Crystal record: Cd5Hg7S10Se2 (Pm)

Cd5Hg7S10Se2 was modelled from Zn6S5Se (R3m; itself made from ZnS by substitution) by replacing Zn by Cd, then replacing 58.3% of the Cd by Hg in an ordered pattern.

Structure relaxed by r2SCAN in the program VASP. Also run on that structure: the hybrid HSE06 (VASP).

Computing times, on virtual CPUs of a shared AMD EPYC server
Method | k-points | One run
r2SCAN (VASP) | 5×3×1 | not given
r2SCAN (GPAW) | 5×3×1 | 30 min on 8 CPUs
TASK (VASP) | 5×3×1 | not given
HSE06 (VASP) | 3×2×1 | not given
B3LYP (VASP) | 3×2×1 | not given
One run is the wall time to compute the 24-atom cell from scratch, at fixed geometry with those k-points, plus any analysis of its bands, orbitals and charges, which differs between methods.

Spin-orbit coupling is left out of the properties listed below, though the crystal holds Hg. The formation energy's elemental references include the S8 molecule.

The crystal is monoclinic (Pm). Its primitive cell in POSCAR format:
Cd5Hg7S10Se2
1.0
-2.1097 -3.6542 0
-6.3101 3.6431 -0.0024
2.0976 -1.211 -20.6386
S Hg Cd Se
10 7 5 2
Direct
0.5 0.1016 0.7975
0 0.5973 0.7962
0 0.0421 0.125
0.5 0.5384 0.1256
0.5 0.9281 0.2904
0 0.4326 0.2885
0 0.3156 0.9602
0.5 0.8209 0.9618
0 0.8179 0.4534
0.5 0.3186 0.4536
0.5 0.0598 0.6733
0 0.1649 0.4941
0.5 0.6659 0.4948
0.5 0.8869 0.1657
0.5 0.7791 0.8371
0.5 0.4977 0.0008
0.5 0.2777 0.3288
0 0.5605 0.6729
0 0.3874 0.1649
0 0.279 0.8366
0 0.9977 0.0014
0 0.7773 0.3298
0 0.2117 0.6236
0.5 0.708 0.6243

Property | r2SCAN | HSE06
Band gap (eV) | 0.17 | 0.75
Formation energy (eV/atom) | −0.438 | n/a
Volume per atom (Å³) | 26.44 | n/a

The r2SCAN gap is so narrow that the bands may be crossed or inverted. In GPAW, r2SCAN gives a formation energy of −0.482 eV/atom.

At 0 K, the machine-learned potential PET-OMAD-S finds no imaginary vibration in a supercell of 48 atoms. Its r2SCAN energy of mixing from Cd6S5Se and Hg6S5Se in the R3m structure is +3 meV/atom.